Relaxed structures: Ta5Ru6Ni

One point defect at a time was put into Ta5Ru6Ni: Ru vacancy (next to 1 Ni, 5 Ru and 7 Ta); Ni-on-Ru antisite (next to 1 Ni, 5 Ru and 7 Ta). The perfect cell has 24 atoms. Its lattice was held, and the atoms relaxed.

Ta5Ru6Ni (Immm), relaxed in r2SCAN+rVV10:
{"group": "Immm", "cell": {"a": 4.284, "b": 6.585, "c": 12.825}, "sites": [["Ni", "2d", 0, 0.5, 0], ["Ru", "4h", 0, 0.2701, 0.5], ["Ru", "8l", 0, 0.2392, 0.1678], ["Ta", "2a", 0, 0, 0], ["Ta", "4i", 0, 0, 0.354], ["Ta", "4j", 0, 0.5, 0.3245]]}

A neutral Ru vacancy (next to 1 Ni, 5 Ru and 7 Ta) in Ta5Ru6Ni (Immm), 24-atom cell, relaxed in r2SCAN:
23
Lattice="-2.1462 -3.3087 6.4246 2.1462 3.3087 6.4246 -4.2923 6.6174 0" pbc="T T T"
Ta -2.079 3.274 1.851
Ru -4.295 4.975 2.129
Ta -0.003 3.237 4.137
Ru -2.125 1.736 4.245
Ta -4.29 3.317 4.192
Ru -2.146 4.844 4.262
Ta -4.274 6.602 4.541
Ni -2.173 -0.007 6.304
Ni -2.104 6.61 6.283
Ru -4.313 1.81 6.447
Ru 0.015 1.77 6.449
Ru -0.04 4.784 6.423
Ta -2.148 -3.189 6.5
Ta -2.145 3.265 6.464
Ru -4.259 4.836 6.454
Ta -0.071 -0.02 8.307
Ru -2.144 1.746 8.634
Ru -2.152 4.933 8.59
Ta -4.371 3.364 8.713
Ta 0.081 3.356 8.695
Ru -0.004 1.565 10.72
Ru -4.307 5.087 10.73
Ta -2.163 3.312 10.969

A neutral Ru vacancy (next to 1 Ni, 5 Ru and 7 Ta) in Ta5Ru6Ni (Immm), 24-atom cell, relaxed in PBEsol:
23
Lattice="-2.1317 -3.304 6.3815 2.1317 3.304 6.3815 -4.2634 6.608 0" pbc="T T T"
Ta -2.065 3.264 1.837
Ru -4.265 4.959 2.104
Ta -0.005 3.228 4.111
Ru -2.117 1.72 4.224
Ta -4.26 3.318 4.161
Ru -2.13 4.838 4.232
Ta -4.239 6.594 4.498
Ni -2.09 6.602 6.249
Ni -2.155 -0.017 6.299
Ru -4.295 1.804 6.409
Ru 0.023 1.763 6.406
Ta -2.133 3.246 6.42
Ru -4.219 4.839 6.399
Ru -0.05 4.782 6.364
Ta -2.131 -3.162 6.46
Ta -0.072 -0.022 8.254
Ru -2.137 4.929 8.523
Ru -2.131 1.737 8.573
Ta 0.079 3.347 8.633
Ta -4.338 3.362 8.658
Ru -0.007 1.574 10.646
Ru -4.271 5.086 10.67
Ta -2.153 3.314 10.889

A neutral Ru vacancy (next to 1 Ni, 5 Ru and 7 Ta) in Ta5Ru6Ni (Immm), 24-atom cell, relaxed in r2SCAN+rVV10:
23
Lattice="-2.142 -3.2927 6.4126 2.142 3.2927 6.4126 -4.284 6.5854 0" pbc="T T T"
Ta -2.07 3.255 1.851
Ru -4.286 4.945 2.123
Ta -0.004 3.22 4.133
Ru -2.123 1.718 4.239
Ta -4.281 3.302 4.187
Ru -2.141 4.819 4.252
Ta -4.261 6.572 4.521
Ni -2.171 -0.009 6.313
Ni -2.098 6.578 6.271
Ru -4.307 1.799 6.435
Ru 0.017 1.756 6.436
Ru -4.247 4.821 6.437
Ru -0.043 4.764 6.407
Ta -2.142 -3.166 6.49
Ta -2.142 3.246 6.452
Ta -0.076 -0.021 8.299
Ru -2.14 1.735 8.617
Ru -2.148 4.913 8.572
Ta -4.362 3.349 8.694
Ta 0.081 3.339 8.673
Ru -0.005 1.565 10.699
Ru -4.297 5.065 10.711
Ta -2.163 3.298 10.942

A neutral Ni-on-Ru antisite (next to 1 Ni, 5 Ru and 7 Ta) in Ta5Ru6Ni (Immm), 24-atom cell, relaxed in r2SCAN:
24
Lattice="-2.1462 -3.3087 6.4246 2.1462 3.3087 6.4246 -4.2923 6.6174 0" pbc="T T T"
Ta -2.074 3.278 1.857
Ru -4.293 5 2.127
Ni 0.007 1.437 2.386
Ta -0.001 3.319 4.132
Ru -2.124 1.728 4.228
Ta -4.291 3.319 4.165
Ru -2.153 4.885 4.262
Ta -4.269 6.604 4.541
Ni -2.118 6.638 6.306
Ru -4.296 1.803 6.405
Ru 0 1.786 6.412
Ta -2.142 3.283 6.416
Ru -4.269 4.819 6.437
Ru -0.034 4.808 6.412
Ta -2.154 -3.236 6.455
Ni -2.163 -0.06 6.506
Ta -0.073 -0.01 8.292
Ru -2.144 1.768 8.608
Ru -2.15 4.951 8.554
Ta -4.306 3.324 8.666
Ta 0.015 3.32 8.663
Ru 0.005 1.605 10.714
Ru -4.311 5.089 10.68
Ta -2.17 3.335 10.965

A neutral Ni-on-Ru antisite (next to 1 Ni, 5 Ru and 7 Ta) in Ta5Ru6Ni (Immm), 24-atom cell, relaxed in PBEsol:
24
Lattice="-2.1317 -3.304 6.3815 2.1317 3.304 6.3815 -4.2634 6.608 0" pbc="T T T"
Ta -2.07 3.275 1.858
Ru -4.263 4.98 2.105
Ni 0.005 1.495 2.335
Ta -4.261 3.31 4.142
Ta -0.002 3.322 4.117
Ru -2.105 1.705 4.208
Ru -2.139 4.874 4.237
Ta -4.232 6.596 4.492
Ni -2.109 6.63 6.269
Ta -2.137 -3.242 6.409
Ru -4.262 1.784 6.362
Ru -0.004 1.771 6.367
Ta -2.13 3.281 6.376
Ru -4.241 4.824 6.392
Ru -0.031 4.813 6.368
Ni -2.143 -0.081 6.503
Ta -0.063 -0.004 8.246
Ru -2.131 1.757 8.541
Ru -2.134 4.941 8.492
Ta -4.281 3.318 8.607
Ta 0.02 3.311 8.601
Ru 0.006 1.613 10.645
Ru -4.287 5.084 10.606
Ta -2.164 3.33 10.877

A neutral Ni-on-Ru antisite (next to 1 Ni, 5 Ru and 7 Ta) in Ta5Ru6Ni (Immm), 24-atom cell, relaxed in r2SCAN+rVV10:
24
Lattice="-2.142 -3.2927 6.4126 2.142 3.2927 6.4126 -4.284 6.5854 0" pbc="T T T"
Ta -2.067 3.262 1.863
Ru -4.284 4.966 2.122
Ni 0.005 1.44 2.372
Ta 0 3.303 4.132
Ru -2.12 1.71 4.224
Ta -4.283 3.302 4.163
Ru -2.148 4.858 4.254
Ta -4.257 6.572 4.522
Ni -2.116 6.605 6.287
Ta -2.149 -3.219 6.444
Ru -4.287 1.787 6.395
Ru 0 1.771 6.401
Ta -2.139 3.266 6.406
Ru -4.259 4.803 6.424
Ru -0.035 4.793 6.399
Ni -2.157 -0.064 6.502
Ta -0.075 -0.009 8.286
Ru -2.146 4.932 8.538
Ru -2.14 1.76 8.593
Ta -4.299 3.308 8.646
Ta 0.018 3.304 8.64
Ru 0.005 1.604 10.694
Ru -4.303 5.065 10.661
Ta -2.17 3.32 10.935
